Relaxed structures: ZrTaC2

Films of ZrTaC2 with (100) faces were cut to different thicknesses. Each has the bulk's composition, and bare surfaces. Indices refer to the conventional cell of the ordered crystal (P4/nmm). On the cubic axes of the simpler crystal in which Zr and Ta aren't told apart, (100) is of the type {110}. The in-plane lattice was held at the bulk's, and all atoms relaxed.

The (100) surface of ZrTaC2 (P4/nmm), 4.8 Å film, relaxed in r2SCAN:
12
Lattice="3.2398 0 0 0 9.154 0 0 0 16.2165" pbc="T T F"
C 1.62 5.913 6.463
C 1.62 1.078 6.563
Zr 1.62 3.346 6.561
Ta 1.62 8.011 6.718
Ta 0 1.113 8.108
C 0 3.361 8.108
Zr 0 5.72 8.108
C 0 8.042 8.108
Ta 1.62 8.011 9.499
C 1.62 1.078 9.654
Zr 1.62 3.346 9.655
C 1.62 5.913 9.754

The (100) surface of ZrTaC2 (P4/nmm), 4.8 Å film, relaxed in PBEsol:
12
Lattice="3.2165 0 0 0 9.0936 0 0 0 16.2165" pbc="T T F"
C 1.608 5.851 6.469
C 1.608 1.065 6.567
Zr 1.608 3.342 6.571
Ta 1.608 7.964 6.711
Ta 0 1.112 8.108
C 0 3.346 8.108
Zr 0 5.681 8.108
C 0 7.987 8.108
Ta 1.608 7.964 9.506
C 1.608 1.065 9.65
Zr 1.608 3.342 9.645
C 1.608 5.851 9.747

The (100) surface of ZrTaC2 (P4/nmm), 6.4 Å film, relaxed in r2SCAN:
16
Lattice="3.2398 0 0 0 9.154 0 0 0 17.8247" pbc="T T F"
Zr 1.62 3.374 6.515
C 1.62 5.925 6.513
C 1.62 1.068 6.582
Ta 1.62 8.006 6.795
Ta 0 1.137 7.98
C 0 3.386 7.954
Zr 0 5.726 8.032
C 0 8.042 8.127
C 1.62 1.112 9.698
Zr 1.62 3.428 9.792
Ta 1.62 8.017 9.844
C 1.62 5.768 9.871
Ta 0 1.148 11.03
C 0 8.086 11.243
C 0 3.229 11.312
Zr 0 5.78 11.31

The (100) surface of ZrTaC2 (P4/nmm), 6.4 Å film, relaxed in PBEsol:
16
Lattice="3.2165 0 0 0 9.0936 0 0 0 17.8247" pbc="T T F"
Zr 1.608 3.361 6.532
C 1.608 5.869 6.519
C 1.608 1.063 6.587
Ta 1.608 7.958 6.8
Ta 0 1.132 8
C 0 3.366 7.977
Zr 0 5.686 8.05
C 0 7.986 8.139
C 1.608 1.108 9.685
Zr 1.608 3.407 9.775
C 1.608 5.728 9.847
Ta 1.608 7.961 9.824
Ta 0 1.136 11.025
C 0 8.03 11.238
C 0 3.225 11.306
Zr 0 5.733 11.293

The (100) surface of ZrTaC2 (P4/nmm), 8.0 Å film, relaxed in r2SCAN:
20
Lattice="3.2398 0 0 0 9.154 0 0 0 19.433" pbc="T T F"
C 1.62 5.948 6.448
Zr 1.62 3.346 6.517
C 1.62 1.08 6.608
Ta 1.62 7.999 6.779
Ta 0 1.132 8.028
C 0 3.372 7.978
Zr 0 5.715 8.04
C 0 8.044 8.127
C 1.62 1.095 9.716
Zr 1.62 3.382 9.716
C 1.62 5.764 9.716
Ta 1.62 8.035 9.716
C 0 8.044 11.306
Ta 0 1.132 11.405
Zr 0 5.715 11.393
C 0 3.372 11.455
Ta 1.62 7.999 12.654
C 1.62 1.08 12.825
Zr 1.62 3.346 12.916
C 1.62 5.948 12.985

The (100) surface of ZrTaC2 (P4/nmm), 8.0 Å film, relaxed in PBEsol:
20
Lattice="3.2165 0 0 0 9.0936 0 0 0 19.433" pbc="T T F"
Zr 1.608 3.339 6.538
C 1.608 5.881 6.463
C 1.608 1.066 6.616
Ta 1.608 7.956 6.788
C 0 3.355 8.001
Ta 0 1.129 8.053
Zr 0 5.677 8.053
C 0 7.988 8.139
C 1.608 1.09 9.716
Zr 1.608 3.369 9.716
C 1.608 5.725 9.716
Ta 1.608 7.977 9.716
C 0 7.988 11.294
Ta 0 1.129 11.38
C 0 3.355 11.432
Zr 0 5.677 11.38
Ta 1.608 7.956 12.645
C 1.608 1.066 12.817
Zr 1.608 3.339 12.895
C 1.608 5.881 12.97
